Crystal record: W2ZrC3 (P-3m1)

This crystal was built from Hf2ZrC3 (P-3m1; itself made from HfC by substitution) by replacing Hf by W.

How was it computed?
PBE: plane-wave DFT (GPAW), gave the structure
PET-MAD-S 1.6: machine-learned potential, relaxed for itself

Computing times, on virtual CPUs of a shared server
Method | k-points | One run
PBE (GPAW) | 13×13×5 | 1.7 min on 2 CPUs
LAK (VASP) | 13×13×5 | not given
PET-MAD-S 1.6 | n/a | under 1 s on 1 CPU
One run is the wall time to compute the 6-atom cell from scratch, at fixed geometry with those k-points, plus any analysis of its bands, orbitals and charges, which differs between methods.

The density of states is a broadened average over interpolated bands, and can be 20% or more from the value at the Fermi level itself. The formation energy's elemental references include diamond-cubic C.

Where are the atoms?
The crystal is trigonal (P-3m1). Its primitive cell in JSON:
{"lattice_angstrom": [[3.1553, 0.0, 0.0], [-1.5776, 2.7325, 0.0], [0.0, 0.0, 7.7657]], "species": ["C", "C", "C", "Zr", "W", "W"], "fractional": [[0.6667, 0.3333, 0.3173], [0.3333, 0.6667, 0.6827], [0.0, 0.0, 0.0], [0.0, 0.0, 0.5], [0.6667, 0.3333, 0.8376], [0.3333, 0.6667, 0.1624]]}

What is known of its stability?
At 0 K, PET-MAD-S 1.6 finds it unstable, with imaginary vibration in a supercell of 24 atoms (down to 99i cm⁻¹).

What does the calculation predict?
Method | Formation energy (eV/atom) | Volume per atom (Å³) | Bulk modulus (GPa) | Density of states at E_F (states/eV per atom)
PBE | −0.236 | 11.16 | n/a | 0.46
PET-MAD-S 1.6 | −0.245 | 11.13 | 287 | n/a

It has no band gap in PBE, and the states at the Fermi level are mainly W d.